Cu2CaSiTe4 (I-42m)

This crystal was built from Cu2CdSiTe4 (I-42m) by replacing Cd by Ca.

Method
Structure relaxed by PBEsol in the program Quantum ESPRESSO. Also run on that structure: the hybrid HSE06+D3(BJ) (VASP). Relaxed separately: the machine-learned potential PET-OMAD-S.

Computing times, on virtual CPUs of a shared server
Method | k-points | One run
PBEsol (Quantum ESPRESSO) | 6×6×6 | 3.3 min on 8 CPUs
r2SCAN+D3(BJ) (VASP) | 6×6×6 | not given
HSE06+D3(BJ) (VASP) | 3×3×3 | not given
PET-OMAD-S | n/a | under 1 s on 1 CPU
One run is the wall time to compute the 8-atom cell from scratch, at fixed geometry with those k-points, plus any analysis of its bands, orbitals and charges, which differs between methods.

A machine-learned potential finds that this structure, once disturbed, distorts and gains at least 8 meV per atom. The HSE06+D3(BJ) k-mesh misses a band edge, which was reached by a step of 0.55 eV along the PBEsol bands. Spin-orbit coupling is left out of the properties listed below, though the crystal holds Te.

Structure
The crystal is tetragonal (I-42m). Its primitive cell in JSON:
{"lattice_angstrom": [[0.0, 5.4992, -4.5823], [0.0, 5.4992, 4.5823], [4.5823, -5.4992, 0.0]], "species": ["Si", "Cu", "Cu", "Ca", "Te", "Te", "Te", "Te"], "fractional": [[0.5, 0.5, 0.0], [0.75, 0.25, 0.5], [0.25, 0.75, 0.5], [0.0, 0.0, 0.0], [0.8594, 0.4263, 0.0], [0.4263, 0.8594, 0.0], [0.1406, 0.1406, 0.5669], [0.5737, 0.5737, 0.4331]]}

Properties
Property | Method and value
Band gap (eV) | PBEsol gives 0.78, HSE06+D3(BJ) gives 1.68
Formation energy (eV/atom) | PBEsol gives −0.332, PET-OMAD-S gives −0.342
Volume per atom (Å³) | PBEsol gives 28.87, PET-OMAD-S gives 28.70
Bulk modulus (GPa) | PET-OMAD-S gives 45

In PBEsol the gap is indirect; the valence edge is mainly Te p and Cu d.

Stability
At 0 K, PET-OMAD-S finds it unstable, with imaginary vibration in a supercell of 64 atoms (down to 32i cm⁻¹).